Crystal record: Hf3TiAl2C2 (P-6m2)

This crystal was built from Hf3TiAl2C2 (P3m1; itself made from TiNb3Al2C2 by substitution) by rearranging the Ti and Hf atoms into a pattern of space group P-6m2.

We optimised the atoms and lattice with plane-wave r2SCAN in VASP, keeping the symmetry. For comparison we relaxed it with PBEsol (VASP) and the machine-learned potential PET-MAD-S 1.6.

Computing times, on virtual CPUs of a shared server
Method | k-points | One run
r2SCAN (VASP) | 11×11×1 | not given
r2SCAN (GPAW) | 11×11×1 | 3.1 min on 8 CPUs
PBEsol (VASP) | 11×11×1 | not given
r2SCAN+rVV10 (VASP) | 11×11×1 | not given
PET-MAD-S 1.6 | n/a | under 1 s on 1 CPU
One run is the wall time to compute the 16-atom cell from scratch, at fixed geometry with those k-points, plus any analysis of its bands, orbitals and charges, which differs between methods.

The density of states is a broadened average over interpolated bands, and can be 20% or more from the value at the Fermi level itself. The formation energy's elemental references include diamond-cubic C. The k-mesh alone can make changes of about 3% in the density of states, so its trend here is hardly resolved.

The crystal is hexagonal (P-6m2). Its primitive cell in fractional coordinates:
a, b, c = 3.215, 3.215, 28.36 Å; α, β, γ = 90°, 90°, 120°
C 0.3333 0.6667 0.257
C 0.3333 0.6667 0.7565
C 0.3333 0.6667 0.502
C 0.3333 0.6667 0.0015
Al 0 0 0.1293
Al 0 0 0.6293
Al 0.6667 0.3333 0.3744
Al 0.6667 0.3333 0.8842
Ti 0 0 0.2957
Ti 0 0 0.9629
Hf 0 0 0.801
Hf 0.6667 0.3333 0.2123
Hf 0.6667 0.3333 0.7123
Hf 0.6667 0.3333 0.0462
Hf 0.6667 0.3333 0.5462
Hf 0 0 0.4575

At 0 K, PET-MAD-S 1.6 finds no imaginary vibration in a supercell of 64 atoms.

Property | r2SCAN | PBEsol | PET-MAD-S 1.6
Formation energy (eV/atom) | −0.801 | −0.733 | −0.786
Volume per atom (Å³) | 15.87 | 15.64 | 15.75
Bulk modulus (GPa) | n/a | n/a | 133
Density of states within 0.4 eV of E_F (states/eV per atom) | 0.31 | 0.35 | n/a

It has no band gap in r2SCAN, and the states at the Fermi level are mainly Hf d and Ti d.